Relaxed structures: TiO2

Films of TiO2 with (001) faces were cut to different thicknesses. Each has the bulk's composition, and bare surfaces. The in-plane lattice was held at the bulk's, and all atoms relaxed.

The (001) surface of TiO2 (C2/m), 6.3 Å film, relaxed in PBEsol (VASP):
12
Lattice="6.3676 -0.0001 0 -1.0946 3.5697 0 0 0 17.6268" pbc="T T F"
O 3.45 3.01 6.51
O 1.858 0.57 6.688
O -0.232 1.882 6.688
Ti 1.754 2.49 7.024
Ti 5.146 3.531 7.024
O 1.851 2.52 8.813
O 5.049 3.501 8.813
Ti 1.754 2.49 10.603
Ti 5.146 3.531 10.603
O 1.858 0.57 10.939
O -0.232 1.882 10.939
O 3.45 3.01 11.116

The (001) surface of TiO2 (C2/m), 12.5 Å film, relaxed in PBEsol (VASP):
24
Lattice="6.3676 -0.0001 0 -1.0946 3.5697 0 0 0 23.8799" pbc="T T F"
O 3.464 3.015 6.5
O 1.85 0.567 6.661
O -0.236 1.88 6.727
Ti 1.759 2.492 7.021
Ti 5.146 3.531 7.026
O 1.878 2.528 8.794
O 5.021 3.492 8.832
Ti 1.753 2.49 10.618
Ti 5.208 3.55 10.605
O 1.847 0.566 10.678
O -0.259 1.873 10.994
O 3.46 3.014 11.121
O 1.616 2.448 12.759
O 0.063 0.019 12.886
O 4.324 1.326 13.202
Ti -0.131 1.912 13.275
Ti 3.324 2.972 13.261
O 0.055 1.97 15.048
O 3.199 2.933 15.086
Ti -0.069 1.931 16.853
Ti 3.318 2.97 16.859
O 0.04 0.012 17.153
O 4.321 1.325 17.219
O 1.613 2.447 17.38

The (001) surface of TiO2 (C2/m), 18.8 Å film, relaxed in PBEsol (VASP):
36
Lattice="6.3676 -0.0001 0 -1.0946 3.5697 0 0 0 30.133" pbc="T T F"
O 3.477 3.019 6.498
O 1.864 0.571 6.66
O -0.222 1.885 6.725
Ti 1.773 2.496 7.017
Ti 5.159 3.535 7.026
O 1.892 2.533 8.792
O 5.03 3.495 8.831
Ti 1.756 2.491 10.613
Ti 5.219 3.553 10.605
O 1.857 0.569 10.675
O -0.249 1.876 10.981
O 3.467 3.016 11.123
O 1.627 2.452 12.755
O 0.068 0.021 12.875
O 4.329 1.327 13.219
Ti 3.335 2.975 13.237
Ti -0.118 1.916 13.293
O 0.072 1.975 15.047
O 3.182 2.928 15.086
Ti 3.372 2.986 16.84
O 0.019 0.006 16.914
Ti -0.081 1.928 16.896
O 4.28 1.312 17.257
O 1.626 2.451 17.378
O -0.213 1.887 19.01
O 3.503 3.027 19.152
O 2.491 0.764 19.458
Ti 4.402 1.35 19.528
Ti 1.498 2.412 19.52
O 4.591 1.408 21.302
O 1.361 2.37 21.341
Ti 4.462 1.368 23.106
Ti 1.481 2.407 23.116
O 3.476 3.018 23.408
O 2.484 0.762 23.473
O -0.224 1.884 23.635
